Relaxed structures: In3GaP4

Biaxial strain was applied to In3GaP4 in the (001) plane. Positive strain is tensile. The atoms and the rest of the lattice relaxed, so that the only stress is the imposed one.

In3GaP4 (P-43m), -1% biaxial strain in the (001) plane, relaxed in PBEsol (VASP):
{"group": "P-42m", "cell": {"a": 5.71, "c": 5.827}, "sites": [["Ga", "1a", 0, 0, 0], ["In", "1d", 0.5, 0.5, 0], ["In", "2f", 0, 0.5, 0.5], ["P", "4n", 0.2389, 0.2389, 0.761]]}

In3GaP4 (P-43m), -2% biaxial strain in the (001) plane, relaxed in PBEsol (VASP):
{"group": "P-42m", "cell": {"a": 5.652, "c": 5.888}, "sites": [["Ga", "1a", 0, 0, 0], ["In", "1d", 0.5, 0.5, 0], ["In", "2f", 0, 0.5, 0.5], ["P", "4n", 0.2388, 0.2388, 0.761]]}

In3GaP4 (P-43m), -3% biaxial strain in the (001) plane, relaxed in PBEsol (VASP):
{"group": "P-42m", "cell": {"a": 5.595, "c": 5.947}, "sites": [["Ga", "1a", 0, 0, 0], ["In", "1d", 0.5, 0.5, 0], ["In", "2f", 0, 0.5, 0.5], ["P", "4n", 0.2386, 0.2386, 0.761]]}

In3GaP4 (P-43m), -3% biaxial strain in the (001) plane, other dimensions held, relaxed in PBEsol (VASP):
{"group": "P-42m", "cell": {"a": 5.595, "c": 5.768}, "sites": [["Ga", "1a", 0, 0, 0], ["In", "1d", 0.5, 0.5, 0], ["In", "2f", 0, 0.5, 0.5], ["P", "4n", 0.2385, 0.2385, 0.7613]]}
